Relaxed structures: Ti3Nb3Al2C4

Biaxial strain was applied to Ti3Nb3Al2C4 in the (0001) plane. Positive strain is tensile. The atoms and the rest of the lattice relaxed, so that the only stress is the imposed one.

Ti3Nb3Al2C4 (P-3m1), relaxed in r2SCAN (VASP):
{"group": "P-3m1", "cell": {"a": 3.097, "c": 18.911}, "sites": [["Al", "2c", 0, 0, 0.245], ["C", "2d", "1/3", "2/3", 0.0681], ["C", "2d", "1/3", "2/3", 0.4294], ["Nb", "1b", 0, 0, 0.5], ["Nb", "2d", "1/3", "2/3", 0.6353], ["Ti", "1a", 0, 0, 0], ["Ti", "2d", "1/3", "2/3", 0.875]]}

Ti3Nb3Al2C4 (P-3m1), relaxed in rSCAN (VASP):
{"group": "P-3m1", "cell": {"a": 3.104, "c": 18.89}, "sites": [["Al", "2c", 0, 0, 0.2443], ["C", "2d", "1/3", "2/3", 0.068], ["C", "2d", "1/3", "2/3", 0.4289], ["Nb", "1b", 0, 0, 0.5], ["Nb", "2d", "1/3", "2/3", 0.6362], ["Ti", "1a", 0, 0, 0], ["Ti", "2d", "1/3", "2/3", 0.8755]]}

Ti3Nb3Al2C4 (P-3m1), -1% biaxial strain in the (0001) plane, relaxed in r2SCAN (VASP):
{"group": "P-3m1", "cell": {"a": 3.066, "c": 19.024}, "sites": [["Al", "2c", 0, 0, 0.2448], ["C", "2d", "1/3", "2/3", 0.0679], ["C", "2d", "1/3", "2/3", 0.4296], ["Nb", "1b", 0, 0, 0.5], ["Nb", "2d", "1/3", "2/3", 0.6358], ["Ti", "1a", 0, 0, 0], ["Ti", "2d", "1/3", "2/3", 0.875]]}

Ti3Nb3Al2C4 (P-3m1), -1% biaxial strain in the (0001) plane, relaxed in PBEsol (VASP):
{"group": "P-3m1", "cell": {"a": 3.047, "c": 18.897}, "sites": [["Al", "2c", 0, 0, 0.2444], ["C", "2d", "1/3", "2/3", 0.0676], ["C", "2d", "1/3", "2/3", 0.4295], ["Nb", "1b", 0, 0, 0.5], ["Nb", "2d", "1/3", "2/3", 0.6355], ["Ti", "1a", 0, 0, 0], ["Ti", "2d", "1/3", "2/3", 0.8756]]}

Ti3Nb3Al2C4 (P-3m1), -1% biaxial strain in the (0001) plane, relaxed in rSCAN (VASP):
{"group": "P-3m1", "cell": {"a": 3.073, "c": 19.008}, "sites": [["Al", "2c", 0, 0, 0.2441], ["C", "2d", "1/3", "2/3", 0.0678], ["C", "2d", "1/3", "2/3", 0.429], ["Nb", "1b", 0, 0, 0.5], ["Nb", "2d", "1/3", "2/3", 0.6366], ["Ti", "1a", 0, 0, 0], ["Ti", "2d", "1/3", "2/3", 0.8754]]}

Ti3Nb3Al2C4 (P-3m1), +1% biaxial strain in the (0001) plane, relaxed in r2SCAN (VASP):
{"group": "P-3m1", "cell": {"a": 3.128, "c": 18.8}, "sites": [["Al", "2c", 0, 0, 0.2453], ["C", "2d", "1/3", "2/3", 0.0683], ["C", "2d", "1/3", "2/3", 0.4293], ["Nb", "1b", 0, 0, 0.5], ["Nb", "2d", "1/3", "2/3", 0.6349], ["Ti", "1a", 0, 0, 0], ["Ti", "2d", "1/3", "2/3", 0.875]]}

Ti3Nb3Al2C4 (P-3m1), +1% biaxial strain in the (0001) plane, relaxed in PBEsol (VASP):
{"group": "P-3m1", "cell": {"a": 3.109, "c": 18.668}, "sites": [["Al", "2c", 0, 0, 0.2448], ["C", "2d", "1/3", "2/3", 0.068], ["C", "2d", "1/3", "2/3", 0.4293], ["Nb", "1b", 0, 0, 0.5], ["Nb", "2d", "1/3", "2/3", 0.6348], ["Ti", "1a", 0, 0, 0], ["Ti", "2d", "1/3", "2/3", 0.8757]]}

Ti3Nb3Al2C4 (P-3m1), +1% biaxial strain in the (0001) plane, relaxed in rSCAN (VASP):
{"group": "P-3m1", "cell": {"a": 3.135, "c": 18.78}, "sites": [["Al", "2c", 0, 0, 0.2444], ["C", "2d", "1/3", "2/3", 0.0681], ["C", "2d", "1/3", "2/3", 0.4288], ["Nb", "1b", 0, 0, 0.5], ["Nb", "2d", "1/3", "2/3", 0.6359], ["Ti", "1a", 0, 0, 0], ["Ti", "2d", "1/3", "2/3", 0.8757]]}

Ti3Nb3Al2C4 (P-3m1), +2% biaxial strain in the (0001) plane, relaxed in r2SCAN (VASP):
{"group": "P-3m1", "cell": {"a": 3.159, "c": 18.692}, "sites": [["Al", "2c", 0, 0, 0.2454], ["C", "2d", "1/3", "2/3", 0.0685], ["C", "2d", "1/3", "2/3", 0.4292], ["Nb", "1b", 0, 0, 0.5], ["Nb", "2d", "1/3", "2/3", 0.6346], ["Ti", "1a", 0, 0, 0], ["Ti", "2d", "1/3", "2/3", 0.875]]}

Ti3Nb3Al2C4 (P-3m1), +2% biaxial strain in the (0001) plane, relaxed in PBEsol (VASP):
{"group": "P-3m1", "cell": {"a": 3.14, "c": 18.557}, "sites": [["Al", "2c", 0, 0, 0.2449], ["C", "2d", "1/3", "2/3", 0.0682], ["C", "2d", "1/3", "2/3", 0.4292], ["Nb", "1b", 0, 0, 0.5], ["Nb", "2d", "1/3", "2/3", 0.6345], ["Ti", "1a", 0, 0, 0], ["Ti", "2d", "1/3", "2/3", 0.8758]]}

Ti3Nb3Al2C4 (P-3m1), +2% biaxial strain in the (0001) plane, relaxed in rSCAN (VASP):
{"group": "P-3m1", "cell": {"a": 3.166, "c": 18.668}, "sites": [["Al", "2c", 0, 0, 0.2446], ["C", "2d", "1/3", "2/3", 0.0683], ["C", "2d", "1/3", "2/3", 0.4287], ["Nb", "1b", 0, 0, 0.5], ["Nb", "2d", "1/3", "2/3", 0.6356], ["Ti", "1a", 0, 0, 0], ["Ti", "2d", "1/3", "2/3", 0.8757]]}

Ti3Nb3Al2C4 (P-3m1), +2% biaxial strain in the (0001) plane, other dimensions held, relaxed in r2SCAN (VASP):
{"group": "P-3m1", "cell": {"a": 3.159, "c": 18.911}, "sites": [["Al", "2c", 0, 0, 0.2458], ["C", "2d", "1/3", "2/3", 0.0683], ["C", "2d", "1/3", "2/3", 0.4296], ["Nb", "1b", 0, 0, 0.5], ["Nb", "2d", "1/3", "2/3", 0.6339], ["Ti", "1a", 0, 0, 0], ["Ti", "2d", "1/3", "2/3", 0.8756]]}

Ti3Nb3Al2C4 (P-3m1), +2% biaxial strain in the (0001) plane, other dimensions held, relaxed in PBEsol (VASP):
{"group": "P-3m1", "cell": {"a": 3.14, "c": 18.78}, "sites": [["Al", "2c", 0, 0, 0.2453], ["C", "2d", "1/3", "2/3", 0.0679], ["C", "2d", "1/3", "2/3", 0.4296], ["Nb", "1b", 0, 0, 0.5], ["Nb", "2d", "1/3", "2/3", 0.6337], ["Ti", "1a", 0, 0, 0], ["Ti", "2d", "1/3", "2/3", 0.8764]]}

Ti3Nb3Al2C4 (P-3m1), +2% biaxial strain in the (0001) plane, other dimensions held, relaxed in rSCAN (VASP):
{"group": "P-3m1", "cell": {"a": 3.166, "c": 18.889}, "sites": [["Al", "2c", 0, 0, 0.2451], ["C", "2d", "1/3", "2/3", 0.068], ["C", "2d", "1/3", "2/3", 0.4291], ["Nb", "1b", 0, 0, 0.5], ["Nb", "2d", "1/3", "2/3", 0.6348], ["Ti", "1a", 0, 0, 0], ["Ti", "2d", "1/3", "2/3", 0.8763]]}
